Relaxed structures: Fe2B

Films of Fe2B with (101) faces were cut to different thicknesses. Each has the bulk's composition, and bare surfaces. The in-plane lattice was held at the bulk's, and all atoms relaxed.

Fe2B (I4/mcm), spin-polarized, relaxed in LDA (VASP):
{"group": "I4/mcm", "cell": {"a": 4.944, "c": 4.043}, "sites": [["B", "4a", 0, 0, 0.25], ["Fe", "8h", 0.1616, 0.3384, 0.5]]}

The (101) surface of Fe2B (I4/mcm), 4.7 Å film, spin-polarized, relaxed in LDA (VASP):
9
Lattice="4.038 0.0114 0 -1.0227 3.9063 0 0 0 16.6899" pbc="T T F"
Fe 0.531 1.662 6.577
B -0.469 3.508 6.848
Fe 2.537 0.129 7.032
Fe 2.557 2.173 7.995
B 0.537 2.732 8.345
Fe 0.503 0.635 8.695
Fe 2.569 0.103 9.658
B 1.545 1.958 9.842
Fe -0.495 2.453 10.113

The (101) surface of Fe2B (I4/mcm), 6.3 Å film, spin-polarized, relaxed in LDA (VASP):
12
Lattice="4.038 0.0114 0 -1.0227 3.9063 0 0 0 18.2644" pbc="T T F"
Fe 0.52 1.663 6.576
B -0.466 3.49 6.839
Fe 2.541 0.113 7.055
Fe 2.561 2.157 8.022
B 0.524 2.723 8.373
Fe 0.51 0.625 8.624
Fe 2.593 0.106 9.641
B 1.557 1.915 9.892
Fe -0.481 2.481 10.242
Fe 0.562 0.617 11.209
B 2.546 1.148 11.425
Fe 1.56 2.974 11.689

The (101) surface of Fe2B (I4/mcm), 7.9 Å film, spin-polarized, relaxed in LDA (VASP):
15
Lattice="4.038 0.0114 0 -1.0227 3.9063 0 0 0 19.8388" pbc="T T F"
Fe 0.524 1.665 6.568
B -0.462 3.495 6.838
Fe 2.547 0.116 7.048
Fe 2.564 2.16 8.013
B 0.541 2.723 8.361
Fe 0.524 0.621 8.635
Fe 2.597 0.106 9.665
B 1.562 1.93 9.919
Fe -0.466 2.464 10.174
Fe 0.563 0.591 11.203
B 2.591 1.146 11.478
Fe 1.528 2.957 11.826
Fe -0.443 2.417 12.791
B 3.593 0.373 13.001
Fe 1.572 0.859 13.27
